Relaxed structures: HfSnSe4

In a sheet of HfSnSe4, every Hf atom was replaced by Ti, Ge, Zr or Nb. Each began in the structure of HfSnSe4, and the atoms and the in-plane lattice relaxed within its symmetry.

A sheet of GeSnSe4, held on the lattice of HfSnSe4, relaxed in PBEsol (VASP):
6
Lattice="3.7039 0 0 0 6.6503 0 0 0 16.1739" pbc="T T F"
Se 1.852 1.211 6.547
Se 0 4.346 6.582
Sn 0 0 8.087
Ge 1.852 3.325 8.087
Se 0 2.305 9.591
Se 1.852 5.439 9.627
